Relaxed structures: ZrSiO4

Hydrostatic pressure was applied to ZrSiO4. The atoms and the lattice relaxed at each pressure.

ZrSiO4 (I41/a), relaxed in SCAN+rVV10 (VASP):
{"group": "I4_1/a", "origin": 2, "cell": {"a": 4.731, "c": 10.492}, "sites": [["O", "16f", 0.1569, 0.4913, 0.7973], ["Si", "4a", 0, 0.25, 0.125], ["Zr", "4b", 0, 0.25, 0.625]]}

ZrSiO4 (I41/a), relaxed in LAK (VASP):
{"group": "I4_1/a", "origin": 2, "cell": {"a": 4.759, "c": 10.663}, "sites": [["O", "16f", 0.1562, 0.492, 0.7988], ["Si", "4a", 0, 0.25, 0.125], ["Zr", "4b", 0, 0.25, 0.625]]}

ZrSiO4 (I41/a), at 5 GPa, relaxed in r2SCAN (our DFT code):
{"group": "I4_1/a", "origin": 2, "cell": {"a": 4.714, "c": 10.438}, "sites": [["O", "16f", 0.1569, 0.4914, 0.7969], ["Si", "4a", 0, 0.25, 0.125], ["Zr", "4b", 0, 0.25, 0.625]]}

ZrSiO4 (I41/a), at 5 GPa, relaxed in PBEsol (our DFT code):
{"group": "I4_1/a", "origin": 2, "cell": {"a": 4.709, "c": 10.373}, "sites": [["O", "16f", 0.1591, 0.4907, 0.7959], ["Si", "4a", 0, 0.25, 0.125], ["Zr", "4b", 0, 0.25, 0.625]]}

ZrSiO4 (I41/a), at 5 GPa, relaxed in SCAN+rVV10 (VASP):
{"group": "I4_1/a", "origin": 2, "cell": {"a": 4.707, "c": 10.401}, "sites": [["O", "16f", 0.1569, 0.4914, 0.7966], ["Si", "4a", 0, 0.25, 0.125], ["Zr", "4b", 0, 0.25, 0.625]]}

ZrSiO4 (I41/a), at 5 GPa, relaxed in LAK (VASP):
{"group": "I4_1/a", "origin": 2, "cell": {"a": 4.735, "c": 10.557}, "sites": [["O", "16f", 0.1559, 0.492, 0.7979], ["Si", "4a", 0, 0.25, 0.125], ["Zr", "4b", 0, 0.25, 0.625]]}

ZrSiO4 (I41/a), at 10 GPa, relaxed in r2SCAN (our DFT code):
{"group": "I4_1/a", "origin": 2, "cell": {"a": 4.69, "c": 10.355}, "sites": [["O", "16f", 0.157, 0.4915, 0.7963], ["Si", "4a", 0, 0.25, 0.125], ["Zr", "4b", 0, 0.25, 0.625]]}

ZrSiO4 (I41/a), at 10 GPa, relaxed in PBEsol (our DFT code):
{"group": "I4_1/a", "origin": 2, "cell": {"a": 4.684, "c": 10.291}, "sites": [["O", "16f", 0.1593, 0.491, 0.7952], ["Si", "4a", 0, 0.25, 0.125], ["Zr", "4b", 0, 0.25, 0.625]]}

ZrSiO4 (I41/a), at 10 GPa, relaxed in SCAN+rVV10 (VASP):
{"group": "I4_1/a", "origin": 2, "cell": {"a": 4.684, "c": 10.321}, "sites": [["O", "16f", 0.1571, 0.4916, 0.796], ["Si", "4a", 0, 0.25, 0.125], ["Zr", "4b", 0, 0.25, 0.625]]}

ZrSiO4 (I41/a), at 10 GPa, relaxed in LAK (VASP):
{"group": "I4_1/a", "origin": 2, "cell": {"a": 4.711, "c": 10.466}, "sites": [["O", "16f", 0.1559, 0.4921, 0.7972], ["Si", "4a", 0, 0.25, 0.125], ["Zr", "4b", 0, 0.25, 0.625]]}

ZrSiO4 (I41/a), at 15 GPa, relaxed in r2SCAN (our DFT code):
{"group": "I4_1/a", "origin": 2, "cell": {"a": 4.668, "c": 10.281}, "sites": [["O", "16f", 0.1572, 0.4917, 0.7957], ["Si", "4a", 0, 0.25, 0.125], ["Zr", "4b", 0, 0.25, 0.625]]}

ZrSiO4 (I41/a), at 15 GPa, relaxed in PBEsol (our DFT code):
{"group": "I4_1/a", "origin": 2, "cell": {"a": 4.662, "c": 10.218}, "sites": [["O", "16f", 0.1597, 0.4913, 0.7946], ["Si", "4a", 0, 0.25, 0.125], ["Zr", "4b", 0, 0.25, 0.625]]}

ZrSiO4 (I41/a), at 15 GPa, relaxed in SCAN+rVV10 (VASP):
{"group": "I4_1/a", "origin": 2, "cell": {"a": 4.662, "c": 10.25}, "sites": [["O", "16f", 0.1573, 0.4918, 0.7954], ["Si", "4a", 0, 0.25, 0.125], ["Zr", "4b", 0, 0.25, 0.625]]}

ZrSiO4 (I41/a), at 15 GPa, relaxed in LAK (VASP):
{"group": "I4_1/a", "origin": 2, "cell": {"a": 4.689, "c": 10.387}, "sites": [["O", "16f", 0.156, 0.4922, 0.7966], ["Si", "4a", 0, 0.25, 0.125], ["Zr", "4b", 0, 0.25, 0.625]]}
